Relaxed structures: La2Cu3Ga4Al

One point defect at a time was put into La2Cu3Ga4Al: Cu vacancy (4-fold site); La-on-Ga antisite (site 1 of 3); Ga vacancy (site 2 of 3). The perfect cell has 30 atoms. Its lattice was held, and the atoms relaxed.

La2Cu3Ga4Al (P-4m2), relaxed in r2SCAN:
{"group": "P-4m2", "cell": {"a": 4.234, "c": 10.444}, "sites": [["Al", "1b", 0.5, 0.5, 0], ["Cu", "1a", 0, 0, 0], ["Cu", "2g", 0, 0.5, 0.3743], ["Ga", "1c", 0.5, 0.5, 0.5], ["Ga", "1d", 0, 0, 0.5], ["Ga", "2g", 0, 0.5, 0.1396], ["La", "2g", 0, 0.5, 0.7442]]}

La2Cu3Ga4Al (P-4m2), relaxed in PBEsol:
{"group": "P-4m2", "cell": {"a": 4.203, "c": 10.329}, "sites": [["Al", "1b", 0.5, 0.5, 0], ["Cu", "1a", 0, 0, 0], ["Cu", "2g", 0, 0.5, 0.3746], ["Ga", "1c", 0.5, 0.5, 0.5], ["Ga", "1d", 0, 0, 0.5], ["Ga", "2g", 0, 0.5, 0.1409], ["La", "2g", 0, 0.5, 0.7438]]}

La2Cu3Ga4Al (P-4m2), relaxed in r2SCAN+SOC:
{"group": "P-4m2", "cell": {"a": 4.234, "c": 10.442}, "sites": [["Al", "1b", 0.5, 0.5, 0], ["Cu", "1a", 0, 0, 0], ["Cu", "2g", 0, 0.5, 0.3743], ["Ga", "1c", 0.5, 0.5, 0.5], ["Ga", "1d", 0, 0, 0.5], ["Ga", "2g", 0, 0.5, 0.1396], ["La", "2g", 0, 0.5, 0.7442]]}

A neutral Cu vacancy (4-fold site) in La2Cu3Ga4Al (P-4m2), 30-atom cell, relaxed in r2SCAN:
{"group": "C222", "cell": {"a": 5.988, "b": 17.963, "c": 10.444}, "sites": [["Al", "2b", 0, 0.5, 0], ["Al", "4g", 0, 0.1736, 0], ["Cu", "4g", 0, 0.3248, 0], ["Cu", "4k", 0.25, 0.25, 0.3831], ["Cu", "8l", 0.2495, 0.0814, 0.6324], ["Ga", "2c", 0, 0.5, 0.5], ["Ga", "2d", 0, 0, 0.5], ["Ga", "4h", 0, 0.1619, 0.5], ["Ga", "4h", 0, 0.3385, 0.5], ["Ga", "4k", 0.25, 0.25, 0.1496], ["Ga", "8l", 0.2372, 0.4098, 0.8668], ["La", "4k", 0.25, 0.25, 0.7363], ["La", "8l", 0.2473, 0.0818, 0.2498]]}

A neutral Cu vacancy (4-fold site) in La2Cu3Ga4Al (P-4m2), 30-atom cell, relaxed in PBEsol:
{"group": "C222", "cell": {"a": 5.944, "b": 17.831, "c": 10.329}, "sites": [["Al", "2b", 0, 0.5, 0], ["Al", "4g", 0, 0.1746, 0], ["Cu", "4g", 0, 0.3248, 0], ["Cu", "4k", 0.25, 0.25, 0.3845], ["Cu", "8l", 0.2492, 0.0812, 0.6328], ["Ga", "2c", 0, 0.5, 0.5], ["Ga", "2d", 0, 0, 0.5], ["Ga", "4h", 0, 0.1616, 0.5], ["Ga", "4h", 0, 0.3388, 0.5], ["Ga", "4k", 0.25, 0.25, 0.1522], ["Ga", "8l", 0.2393, 0.4101, 0.8664], ["La", "4k", 0.25, 0.25, 0.7356], ["La", "8l", 0.2482, 0.0818, 0.2499]]}

A neutral Cu vacancy (4-fold site) in La2Cu3Ga4Al (P-4m2), 30-atom cell, relaxed in r2SCAN+SOC:
{"group": "C222", "cell": {"a": 5.987, "b": 17.961, "c": 10.442}, "sites": [["Al", "2b", 0, 0.5, 0], ["Al", "4g", 0, 0.1736, 0], ["Cu", "4g", 0, 0.3248, 0], ["Cu", "4k", 0.25, 0.25, 0.3831], ["Cu", "8l", 0.2495, 0.0814, 0.6323], ["Ga", "2c", 0, 0.5, 0.5], ["Ga", "2d", 0, 0, 0.5], ["Ga", "4h", 0, 0.1619, 0.5], ["Ga", "4h", 0, 0.3385, 0.5], ["Ga", "4k", 0.25, 0.25, 0.1496], ["Ga", "8l", 0.2372, 0.4099, 0.8667], ["La", "4k", 0.25, 0.25, 0.7363], ["La", "8l", 0.2473, 0.0818, 0.2499]]}

A neutral La-on-Ga antisite (site 1 of 3) in La2Cu3Ga4Al (P-4m2), 30-atom cell, relaxed in r2SCAN:
{"group": "C222", "cell": {"a": 5.988, "b": 17.963, "c": 10.444}, "sites": [["Al", "2b", 0, 0.5, 0], ["Al", "4g", 0, 0.1671, 0], ["Cu", "2a", 0, 0, 0], ["Cu", "4g", 0, 0.3335, 0], ["Cu", "4k", 0.25, 0.25, 0.3675], ["Cu", "8l", 0.2271, 0.0936, 0.6357], ["Ga", "2d", 0, 0, 0.5], ["Ga", "4h", 0, 0.1724, 0.5], ["Ga", "4h", 0, 0.3292, 0.5], ["Ga", "4k", 0.25, 0.25, 0.1358], ["Ga", "8l", 0.2468, 0.4171, 0.8645], ["La", "2c", 0, 0.5, 0.5], ["La", "4k", 0.25, 0.25, 0.749], ["La", "8l", 0.2427, 0.0854, 0.2457]]}

A neutral La-on-Ga antisite (site 1 of 3) in La2Cu3Ga4Al (P-4m2), 30-atom cell, relaxed in PBEsol:
{"group": "C222", "cell": {"a": 5.944, "b": 17.831, "c": 10.329}, "sites": [["Al", "2b", 0, 0.5, 0], ["Al", "4g", 0, 0.1668, 0], ["Cu", "2a", 0, 0, 0], ["Cu", "4g", 0, 0.3337, 0], ["Cu", "4k", 0.25, 0.25, 0.3674], ["Cu", "8l", 0.2276, 0.0934, 0.635], ["Ga", "2d", 0, 0, 0.5], ["Ga", "4h", 0, 0.1725, 0.5], ["Ga", "4h", 0, 0.3296, 0.5], ["Ga", "4k", 0.25, 0.25, 0.1365], ["Ga", "8l", 0.2466, 0.4172, 0.8635], ["La", "2c", 0, 0.5, 0.5], ["La", "4k", 0.25, 0.25, 0.7493], ["La", "8l", 0.2436, 0.0851, 0.2471]]}

A neutral La-on-Ga antisite (site 1 of 3) in La2Cu3Ga4Al (P-4m2), 30-atom cell, relaxed in r2SCAN+SOC:
{"group": "C222", "cell": {"a": 5.987, "b": 17.961, "c": 10.442}, "sites": [["Al", "2b", 0, 0.5, 0], ["Al", "4g", 0, 0.1673, 0], ["Cu", "2a", 0, 0, 0], ["Cu", "4g", 0, 0.3334, 0], ["Cu", "4k", 0.25, 0.25, 0.3677], ["Cu", "8l", 0.2272, 0.0936, 0.6358], ["Ga", "2d", 0, 0, 0.5], ["Ga", "4h", 0, 0.1723, 0.5], ["Ga", "4h", 0, 0.3292, 0.5], ["Ga", "4k", 0.25, 0.25, 0.136], ["Ga", "8l", 0.2467, 0.417, 0.8646], ["La", "2c", 0, 0.5, 0.5], ["La", "4k", 0.25, 0.25, 0.7488], ["La", "8l", 0.2427, 0.0854, 0.2456]]}

A neutral Ga vacancy (site 2 of 3) in La2Cu3Ga4Al (P-4m2), 30-atom cell, relaxed in r2SCAN:
{"group": "C222", "cell": {"a": 5.988, "b": 17.963, "c": 10.444}, "sites": [["Al", "2b", 0, 0.5, 0], ["Al", "4g", 0, 0.1571, 0], ["Cu", "2a", 0, 0, 0], ["Cu", "4g", 0, 0.3424, 0], ["Cu", "4k", 0.25, 0.25, 0.3618], ["Cu", "8l", 0.2488, 0.4142, 0.6155], ["Ga", "2c", 0, 0.5, 0.5], ["Ga", "4h", 0, 0.1716, 0.5], ["Ga", "4h", 0, 0.3246, 0.5], ["Ga", "4k", 0.25, 0.25, 0.1265], ["Ga", "8l", 0.2499, 0.4199, 0.8522], ["La", "4k", 0.25, 0.25, 0.756], ["La", "8l", 0.2492, 0.0835, 0.2657]]}

A neutral Ga vacancy (site 2 of 3) in La2Cu3Ga4Al (P-4m2), 30-atom cell, relaxed in PBEsol:
{"group": "C222", "cell": {"a": 5.944, "b": 17.831, "c": 10.329}, "sites": [["Al", "2b", 0, 0.5, 0], ["Al", "4g", 0, 0.1557, 0], ["Cu", "2a", 0, 0, 0], ["Cu", "4g", 0, 0.3431, 0], ["Cu", "4k", 0.25, 0.25, 0.3608], ["Cu", "8l", 0.2463, 0.0846, 0.6135], ["Ga", "2c", 0, 0.5, 0.5], ["Ga", "4h", 0, 0.1723, 0.5], ["Ga", "4h", 0, 0.3254, 0.5], ["Ga", "4k", 0.25, 0.25, 0.1257], ["Ga", "8l", 0.25, 0.0796, 0.8495], ["La", "4k", 0.25, 0.25, 0.7566], ["La", "8l", 0.2499, 0.0838, 0.2661]]}

A neutral Ga vacancy (site 2 of 3) in La2Cu3Ga4Al (P-4m2), 30-atom cell, relaxed in r2SCAN+SOC:
{"group": "C222", "cell": {"a": 5.987, "b": 17.961, "c": 10.442}, "sites": [["Al", "2b", 0, 0.5, 0], ["Al", "4g", 0, 0.1571, 0], ["Cu", "2a", 0, 0, 0], ["Cu", "4g", 0, 0.3424, 0], ["Cu", "4k", 0.25, 0.25, 0.3618], ["Cu", "8l", 0.2488, 0.4142, 0.6155], ["Ga", "2c", 0, 0.5, 0.5], ["Ga", "4h", 0, 0.1716, 0.5], ["Ga", "4h", 0, 0.3246, 0.5], ["Ga", "4k", 0.25, 0.25, 0.1266], ["Ga", "8l", 0.2499, 0.4199, 0.8522], ["La", "4k", 0.25, 0.25, 0.7559], ["La", "8l", 0.2493, 0.0835, 0.2657]]}
